Crystal record: TiCu (Cmmm)

TiCu was modelled from TiIr (Cmmm) by replacing Ir by Cu.

How was it computed?
We optimised the atoms and lattice with plane-wave r2SCAN in our DFT code, keeping the symmetry. For comparison we relaxed it with PBEsol (our DFT code).

Computing times, on virtual CPUs of a shared AMD EPYC server
Method | k-points | One run
r2SCAN (our DFT code) | 8×8×13 | 33 s on 1 CPU
PBEsol (our DFT code) | 8×8×13 | 22 s on 1 CPU
TPSS (VASP) | 8×8×13 | not given
HSE06 (our DFT code) | 7×7×11 | 44 s on 4 CPUs
HISS (our DFT code) | 7×7×11 | 41 s on 4 CPUs
One run is the wall time to compute the 4-atom cell from scratch, at fixed geometry with those k-points, plus any analysis of its bands, orbitals and charges, which differs between methods.

The cell's proportions changed by 26% as it relaxed. A machine-learned potential finds that this structure, once disturbed, distorts and gains at least 22 meV per atom. The plasma energy is the unscreened one, from the bands' slopes on the Fermi surface, which was sampled on a fine grid of its own, and not on the k-mesh. It is not the plasmon's energy, which is shifted by transitions between bands. Among metals that have been measured, Drude fits to optical data mostly come within 10% of such values for simple and noble metals. They are up to about 40% lower for transition metals and their compounds, and lower still for strongly correlated ones. The mean over directions is a root mean square. The product ρλ of resistivity and mean free path follows from the Fermi surface alone, which was sampled on a fine grid of its own, and not on the k-mesh. It assumes one mean free path λ for all electrons, and gives neither ρ nor λ by itself. The smaller it is, the less resistivity a thin film's or wire's surfaces add. As a guide to real films it is rough: among metals that have been measured, fits to resistivity against thickness match it for some, and are larger for most, at times tenfold. The mean over directions is a harmonic one. A review of the runs doubts the formation energy from HSE06 (our DFT code), as a missing or small moment may come from starting with too little spin, or none.

Where are the atoms?
The crystal is orthorhombic (Cmmm). Its primitive cell in extended XYZ format, in Å:
4
Lattice="3.3529 -3.156 0 3.3529 3.156 0 0 0 2.6512" pbc="T T T"
Ti 1.468 0 0
Ti 5.238 0 0
Cu 3.353 -1.292 1.326
Cu 3.353 1.292 1.326

What does the calculation predict?
Method | Formation energy (eV/atom) | Volume per atom (Å³) | Drude plasma energy (mean over directions), in eV | Resistivity times mean free path, ρλ (mean over directions), in 10⁻¹⁶ Ω m²
r2SCAN | −0.064 | 14.03 | 5.05 | 8.01
PBEsol | −0.083 | 13.74 | 5.11 | 7.63

It has no band gap in r2SCAN, and the states at the Fermi level are mainly Ti d. It has none in HSE06 or HISS either.

What is known of its stability?
At 0 K, PBEsol finds it unstable against strain, though SOGGA in the program VASP finds no imaginary vibration at the zone centre.